Relaxed structures: ScHf4Zn5

Films of ScHf4Zn5 were cut with (110) or (101) faces. Each has the bulk's composition, and bare surfaces. Indices refer to the conventional cell of the ordered crystal (P4/mmm). On the cubic axes of the simpler crystal in which Sc and Hf aren't told apart, (110) is of the type {110} and (101) is of the type {510}. The in-plane lattice was held at the bulk's, and all atoms relaxed.

The (101) surface of ScHf4Zn5 (P4/mmm), 9.6 Å film, relaxed in r2SCAN:
30
Lattice="16.8568 0 0 0 3.2785 0 0 0 21.9464" pbc="T T F"
Zn 1.694 1.639 6.541
Hf 9.662 0 6.673
Zn 4.52 1.639 7.146
Hf 12.818 0 7.304
Zn 7.517 1.639 7.393
Sc 16.323 0 7.623
Hf 2.685 0 8.483
Zn 10.94 1.639 8.563
Zn 14.402 1.639 8.918
Hf 5.833 0 9.004
Hf 8.914 0 9.59
Zn 0.6 1.639 9.63
Hf 12.38 0 10.359
Zn 3.983 1.639 10.499
Sc 15.577 0 10.973
Zn 7.149 1.639 10.973
Zn 10.315 1.639 11.447
Hf 1.918 0 11.587
Zn 13.698 1.639 12.317
Hf 5.384 0 12.356
Hf 8.466 0 12.943
Zn 16.753 1.639 13.028
Zn 3.358 1.639 13.383
Hf 11.613 0 13.463
Sc 14.832 0 14.323
Hf 1.48 0 14.642
Zn 6.781 1.639 14.553
Zn 9.778 1.639 14.801
Hf 4.636 0 15.273
Zn 12.604 1.639 15.405

The (101) surface of ScHf4Zn5 (P4/mmm), 9.6 Å film, relaxed in PBEsol:
30
Lattice="16.7163 0 0 0 3.2565 0 0 0 21.9464" pbc="T T F"
Zn 1.71 1.628 6.568
Hf 9.616 0 6.72
Zn 4.49 1.628 7.169
Hf 12.721 0 7.343
Zn 7.432 1.628 7.418
Sc 16.197 0 7.612
Hf 2.663 0 8.527
Zn 10.863 1.628 8.606
Zn 14.318 1.628 8.928
Hf 5.775 0 9.038
Hf 8.837 0 9.586
Zn 0.568 1.628 9.616
Hf 12.305 0 10.368
Zn 3.945 1.628 10.531
Sc 15.448 0 10.973
Zn 7.089 1.628 10.973
Zn 10.234 1.628 11.416
Hf 1.874 0 11.578
Zn 13.611 1.628 12.331
Hf 5.342 0 12.36
Hf 8.404 0 12.909
Zn 16.578 1.628 13.019
Zn 3.316 1.628 13.341
Hf 11.516 0 13.419
Sc 14.698 0 14.335
Zn 6.747 1.628 14.529
Hf 1.457 0 14.603
Zn 9.689 1.628 14.777
Hf 4.563 0 15.227
Zn 12.469 1.628 15.378
